Relaxed structures: Lu2Ge2O7

In Lu2Ge2O7, a fraction x of the Lu atoms was replaced by Y. Every composition used one cell of 11 atoms with 2 of these sites, and the atoms and the lattice relaxed.

Lu2Ge2O7 (C2/m), relaxed in mBEEF (VASP):
{"group": "C2/m", "cell": {"a": 6.9, "b": 8.983, "c": 4.963, "beta": 102.39}, "sites": [["Ge", "4i", 0.2294, 0, 0.4114], ["Lu", "4g", 0, 0.3076, 0], ["O", "2c", 0, 0, 0.5], ["O", "4i", 0.1002, 0.5, 0.2744], ["O", "8j", 0.2391, 0.1595, 0.2118]]}

Lu2Ge2O7 (C2/m), relaxed in AM05 (SIESTA):
{"group": "C2/m", "cell": {"a": 6.866, "b": 9.048, "c": 4.973, "beta": 102.34}, "sites": [["Ge", "4i", 0.2345, 0, 0.4066], ["Lu", "4g", 0, 0.3065, 0], ["O", "2c", 0, 0, 0.5], ["O", "4i", 0.0909, 0.5, 0.2729], ["O", "8j", 0.2407, 0.1629, 0.209]]}

YLuGe2O7 (C2), relaxed in mBEEF (VASP):
{"group": "C2", "cell": {"a": 6.933, "b": 9.055, "c": 4.963, "beta": 102.14}, "sites": [["Ge", "4c", 0.2267, 0.0001, 0.4129], ["Lu", "2a", 0, 0.6853, 0], ["O", "2b", 0, 0.0373, 0.5], ["O", "4c", 0.1041, 0.4934, 0.2746], ["O", "4c", 0.2256, 0.8401, 0.2159], ["O", "4c", 0.2483, 0.1556, 0.2112], ["Y", "2a", 0, 0.2989, 0]]}

YLuGe2O7 (C2), relaxed in AM05 (SIESTA):
{"group": "C2", "cell": {"a": 6.946, "b": 9.095, "c": 4.948, "beta": 102.11}, "sites": [["Ge", "4c", 0.2289, 0.9989, 0.4099], ["Lu", "2a", 0, 0.6857, 0], ["O", "2b", 0, 0.0473, 0.5], ["O", "4c", 0.0978, 0.4916, 0.2716], ["O", "4c", 0.2271, 0.8366, 0.2115], ["O", "4c", 0.2484, 0.6582, 0.7902], ["Y", "2a", 0, 0.2966, 0]]}

Y2Ge2O7 (C2/m), relaxed in r2SCAN (VASP):
{"group": "C2/m", "cell": {"a": 7.005, "b": 9.148, "c": 4.962, "beta": 102.13}, "sites": [["Ge", "4i", 0.2287, 0, 0.41], ["O", "2c", 0, 0, 0.5], ["O", "4i", 0.1023, 0.5, 0.2758], ["O", "8j", 0.2397, 0.1581, 0.2133], ["Y", "4g", 0, 0.3059, 0]]}

Y2Ge2O7 (C2/m), relaxed in mBEEF (VASP):
{"group": "C2/m", "cell": {"a": 6.999, "b": 9.112, "c": 4.972, "beta": 102.05}, "sites": [["Ge", "4i", 0.2288, 0, 0.4144], ["O", "2c", 0, 0, 0.5], ["O", "4i", 0.1037, 0.5, 0.2743], ["O", "8j", 0.2393, 0.1573, 0.2159], ["Y", "4g", 0, 0.305, 0]]}

Y2Ge2O7 (C2/m), relaxed in AM05 (SIESTA):
{"group": "C2/m", "cell": {"a": 7.008, "b": 9.166, "c": 4.971, "beta": 102.16}, "sites": [["Ge", "4i", 0.2319, 0, 0.4088], ["O", "2c", 0, 0, 0.5], ["O", "4i", 0.0964, 0.5, 0.2733], ["O", "8j", 0.2411, 0.1603, 0.2113], ["Y", "4g", 0, 0.3052, 0]]}
